Relaxed structures: RhSn2

Biaxial strain was applied to RhSn2 in the (001) plane. Positive strain is tensile. The atoms and the rest of the lattice relaxed, so that the only stress is the imposed one.

RhSn2 (Fm-3m), relaxed in N12 (VASP):
{"group": "Fm-3m", "cell": {"a": 6.321}, "sites": [["Rh", "4a", 0, 0, 0], ["Sn", "8c", 0.25, 0.25, 0.25]]}

RhSn2 (Fm-3m), relaxed in HISS (our DFT code):
{"group": "Fm-3m", "cell": {"a": 6.288}, "sites": [["Rh", "4a", 0, 0, 0], ["Sn", "8c", 0.25, 0.25, 0.25]]}

RhSn2 (Fm-3m), relaxed in rev-vdW-DF2 (CP2K):
{"group": "Fm-3m", "cell": {"a": 6.475}, "sites": [["Rh", "4a", 0, 0, 0], ["Sn", "8c", 0.25, 0.25, 0.25]]}

RhSn2 (Fm-3m), -2% biaxial strain in the (001) plane, relaxed in r2SCAN (our DFT code):
{"group": "I4/mmm", "cell": {"a": 4.398, "c": 6.496}, "sites": [["Rh", "2a", 0, 0, 0], ["Sn", "4d", 0, 0.5, 0.25]]}

RhSn2 (Fm-3m), -2% biaxial strain in the (001) plane, relaxed in PBEsol (our DFT code):
{"group": "I4/mmm", "cell": {"a": 4.379, "c": 6.467}, "sites": [["Rh", "2a", 0, 0, 0], ["Sn", "4d", 0, 0.5, 0.25]]}

RhSn2 (Fm-3m), -2% biaxial strain in the (001) plane, relaxed in N12 (VASP):
{"group": "I4/mmm", "cell": {"a": 4.38, "c": 6.464}, "sites": [["Rh", "2a", 0, 0, 0], ["Sn", "4d", 0, 0.5, 0.25]]}

RhSn2 (Fm-3m), -2% biaxial strain in the (001) plane, relaxed in WC (GPAW):
{"group": "I4/mmm", "cell": {"a": 4.391, "c": 6.484}, "sites": [["Rh", "2a", 0, 0, 0], ["Sn", "4d", 0, 0.5, 0.25]]}

RhSn2 (Fm-3m), -2% biaxial strain in the (001) plane, relaxed in r2SCAN+rVV10 (VASP):
{"group": "I4/mmm", "cell": {"a": 4.387, "c": 6.481}, "sites": [["Rh", "2a", 0, 0, 0], ["Sn", "4d", 0, 0.5, 0.25]]}

RhSn2 (Fm-3m), -2% biaxial strain in the (001) plane, relaxed in HISS (our DFT code):
{"group": "I4/mmm", "cell": {"a": 4.358, "c": 6.44}, "sites": [["Rh", "2a", 0, 0, 0], ["Sn", "4d", 0, 0.5, 0.25]]}

RhSn2 (Fm-3m), -2% biaxial strain in the (001) plane, relaxed in HSE06 (our DFT code):
{"group": "I4/mmm", "cell": {"a": 4.378, "c": 6.465}, "sites": [["Rh", "2a", 0, 0, 0], ["Sn", "4d", 0, 0.5, 0.25]]}

RhSn2 (Fm-3m), -2% biaxial strain in the (001) plane, relaxed in rev-vdW-DF2 (CP2K):
{"group": "I4/mmm", "cell": {"a": 4.486, "c": 6.613}, "sites": [["Rh", "2a", 0, 0, 0], ["Sn", "4d", 0, 0.5, 0.25]]}

RhSn2 (Fm-3m), -1% biaxial strain in the (001) plane, relaxed in r2SCAN (our DFT code):
{"group": "I4/mmm", "cell": {"a": 4.443, "c": 6.419}, "sites": [["Rh", "2a", 0, 0, 0], ["Sn", "4d", 0, 0.5, 0.25]]}

RhSn2 (Fm-3m), -1% biaxial strain in the (001) plane, relaxed in PBEsol (our DFT code):
{"group": "I4/mmm", "cell": {"a": 4.424, "c": 6.391}, "sites": [["Rh", "2a", 0, 0, 0], ["Sn", "4d", 0, 0.5, 0.25]]}

RhSn2 (Fm-3m), -1% biaxial strain in the (001) plane, relaxed in N12 (VASP):
{"group": "I4/mmm", "cell": {"a": 4.425, "c": 6.391}, "sites": [["Rh", "2a", 0, 0, 0], ["Sn", "4d", 0, 0.5, 0.25]]}

RhSn2 (Fm-3m), -1% biaxial strain in the (001) plane, relaxed in WC (GPAW):
{"group": "I4/mmm", "cell": {"a": 4.435, "c": 6.408}, "sites": [["Rh", "2a", 0, 0, 0], ["Sn", "4d", 0, 0.5, 0.25]]}

RhSn2 (Fm-3m), -1% biaxial strain in the (001) plane, relaxed in r2SCAN+rVV10 (VASP):
{"group": "I4/mmm", "cell": {"a": 4.432, "c": 6.404}, "sites": [["Rh", "2a", 0, 0, 0], ["Sn", "4d", 0, 0.5, 0.25]]}

RhSn2 (Fm-3m), -1% biaxial strain in the (001) plane, relaxed in HISS (our DFT code):
{"group": "I4/mmm", "cell": {"a": 4.402, "c": 6.356}, "sites": [["Rh", "2a", 0, 0, 0], ["Sn", "4d", 0, 0.5, 0.25]]}

RhSn2 (Fm-3m), -1% biaxial strain in the (001) plane, relaxed in HSE06 (our DFT code):
{"group": "I4/mmm", "cell": {"a": 4.423, "c": 6.383}, "sites": [["Rh", "2a", 0, 0, 0], ["Sn", "4d", 0, 0.5, 0.25]]}

RhSn2 (Fm-3m), -1% biaxial strain in the (001) plane, relaxed in rev-vdW-DF2 (CP2K):
{"group": "I4/mmm", "cell": {"a": 4.532, "c": 6.541}, "sites": [["Rh", "2a", 0, 0, 0], ["Sn", "4d", 0, 0.5, 0.25]]}

RhSn2 (Fm-3m), +1% biaxial strain in the (001) plane, relaxed in r2SCAN (our DFT code):
{"group": "I4/mmm", "cell": {"a": 4.532, "c": 6.278}, "sites": [["Rh", "2a", 0, 0, 0], ["Sn", "4d", 0, 0.5, 0.25]]}

RhSn2 (Fm-3m), +1% biaxial strain in the (001) plane, relaxed in PBEsol (our DFT code):
{"group": "I4/mmm", "cell": {"a": 4.513, "c": 6.252}, "sites": [["Rh", "2a", 0, 0, 0], ["Sn", "4d", 0, 0.5, 0.25]]}

RhSn2 (Fm-3m), +1% biaxial strain in the (001) plane, relaxed in N12 (VASP):
{"group": "I4/mmm", "cell": {"a": 4.514, "c": 6.256}, "sites": [["Rh", "2a", 0, 0, 0], ["Sn", "4d", 0, 0.5, 0.25]]}

RhSn2 (Fm-3m), +1% biaxial strain in the (001) plane, relaxed in WC (GPAW):
{"group": "I4/mmm", "cell": {"a": 4.525, "c": 6.269}, "sites": [["Rh", "2a", 0, 0, 0], ["Sn", "4d", 0, 0.5, 0.25]]}

RhSn2 (Fm-3m), +1% biaxial strain in the (001) plane, relaxed in r2SCAN+rVV10 (VASP):
{"group": "I4/mmm", "cell": {"a": 4.522, "c": 6.262}, "sites": [["Rh", "2a", 0, 0, 0], ["Sn", "4d", 0, 0.5, 0.25]]}

RhSn2 (Fm-3m), +1% biaxial strain in the (001) plane, relaxed in HISS (our DFT code):
{"group": "I4/mmm", "cell": {"a": 4.491, "c": 6.222}, "sites": [["Rh", "2a", 0, 0, 0], ["Sn", "4d", 0, 0.5, 0.25]]}

RhSn2 (Fm-3m), +1% biaxial strain in the (001) plane, relaxed in HSE06 (our DFT code):
{"group": "I4/mmm", "cell": {"a": 4.512, "c": 6.255}, "sites": [["Rh", "2a", 0, 0, 0], ["Sn", "4d", 0, 0.5, 0.25]]}

RhSn2 (Fm-3m), +1% biaxial strain in the (001) plane, relaxed in rev-vdW-DF2 (CP2K):
{"group": "I4/mmm", "cell": {"a": 4.624, "c": 6.415}, "sites": [["Rh", "2a", 0, 0, 0], ["Sn", "4d", 0, 0.5, 0.25]]}

RhSn2 (Fm-3m), +2% biaxial strain in the (001) plane, relaxed in r2SCAN (our DFT code):
{"group": "I4/mmm", "cell": {"a": 4.577, "c": 6.217}, "sites": [["Rh", "2a", 0, 0, 0], ["Sn", "4d", 0, 0.5, 0.25]]}

RhSn2 (Fm-3m), +2% biaxial strain in the (001) plane, relaxed in PBEsol (our DFT code):
{"group": "I4/mmm", "cell": {"a": 4.558, "c": 6.19}, "sites": [["Rh", "2a", 0, 0, 0], ["Sn", "4d", 0, 0.5, 0.25]]}

RhSn2 (Fm-3m), +2% biaxial strain in the (001) plane, relaxed in N12 (VASP):
{"group": "I4/mmm", "cell": {"a": 4.559, "c": 6.197}, "sites": [["Rh", "2a", 0, 0, 0], ["Sn", "4d", 0, 0.5, 0.25]]}

RhSn2 (Fm-3m), +2% biaxial strain in the (001) plane, relaxed in WC (GPAW):
{"group": "I4/mmm", "cell": {"a": 4.57, "c": 6.208}, "sites": [["Rh", "2a", 0, 0, 0], ["Sn", "4d", 0, 0.5, 0.25]]}

RhSn2 (Fm-3m), +2% biaxial strain in the (001) plane, relaxed in r2SCAN+rVV10 (VASP):
{"group": "I4/mmm", "cell": {"a": 4.566, "c": 6.199}, "sites": [["Rh", "2a", 0, 0, 0], ["Sn", "4d", 0, 0.5, 0.25]]}

RhSn2 (Fm-3m), +2% biaxial strain in the (001) plane, relaxed in HISS (our DFT code):
{"group": "I4/mmm", "cell": {"a": 4.536, "c": 6.155}, "sites": [["Rh", "2a", 0, 0, 0], ["Sn", "4d", 0, 0.5, 0.25]]}

RhSn2 (Fm-3m), +2% biaxial strain in the (001) plane, relaxed in HSE06 (our DFT code):
{"group": "I4/mmm", "cell": {"a": 4.557, "c": 6.19}, "sites": [["Rh", "2a", 0, 0, 0], ["Sn", "4d", 0, 0.5, 0.25]]}

RhSn2 (Fm-3m), +2% biaxial strain in the (001) plane, relaxed in rev-vdW-DF2 (CP2K):
{"group": "I4/mmm", "cell": {"a": 4.67, "c": 6.358}, "sites": [["Rh", "2a", 0, 0, 0], ["Sn", "4d", 0, 0.5, 0.25]]}

RhSn2 (Fm-3m), +2% biaxial strain in the (001) plane, other dimensions held, relaxed in r2SCAN (our DFT code):
{"group": "I4/mmm", "cell": {"a": 4.577, "c": 6.346}, "sites": [["Rh", "2a", 0, 0, 0], ["Sn", "4d", 0, 0.5, 0.25]]}

RhSn2 (Fm-3m), +2% biaxial strain in the (001) plane, other dimensions held, relaxed in PBEsol (our DFT code):
{"group": "I4/mmm", "cell": {"a": 4.558, "c": 6.319}, "sites": [["Rh", "2a", 0, 0, 0], ["Sn", "4d", 0, 0.5, 0.25]]}

RhSn2 (Fm-3m), +2% biaxial strain in the (001) plane, other dimensions held, relaxed in N12 (VASP):
{"group": "I4/mmm", "cell": {"a": 4.559, "c": 6.321}, "sites": [["Rh", "2a", 0, 0, 0], ["Sn", "4d", 0, 0.5, 0.25]]}

RhSn2 (Fm-3m), +2% biaxial strain in the (001) plane, other dimensions held, relaxed in WC (GPAW):
{"group": "I4/mmm", "cell": {"a": 4.57, "c": 6.336}, "sites": [["Rh", "2a", 0, 0, 0], ["Sn", "4d", 0, 0.5, 0.25]]}

RhSn2 (Fm-3m), +2% biaxial strain in the (001) plane, other dimensions held, relaxed in r2SCAN+rVV10 (VASP):
{"group": "I4/mmm", "cell": {"a": 4.566, "c": 6.331}, "sites": [["Rh", "2a", 0, 0, 0], ["Sn", "4d", 0, 0.5, 0.25]]}

RhSn2 (Fm-3m), +2% biaxial strain in the (001) plane, other dimensions held, relaxed in HISS (our DFT code):
{"group": "I4/mmm", "cell": {"a": 4.536, "c": 6.289}, "sites": [["Rh", "2a", 0, 0, 0], ["Sn", "4d", 0, 0.5, 0.25]]}

RhSn2 (Fm-3m), +2% biaxial strain in the (001) plane, other dimensions held, relaxed in HSE06 (our DFT code):
{"group": "I4/mmm", "cell": {"a": 4.557, "c": 6.318}, "sites": [["Rh", "2a", 0, 0, 0], ["Sn", "4d", 0, 0.5, 0.25]]}

RhSn2 (Fm-3m), +2% biaxial strain in the (001) plane, other dimensions held, relaxed in rev-vdW-DF2 (CP2K):
{"group": "I4/mmm", "cell": {"a": 4.67, "c": 6.474}, "sites": [["Rh", "2a", 0, 0, 0], ["Sn", "4d", 0, 0.5, 0.25]]}
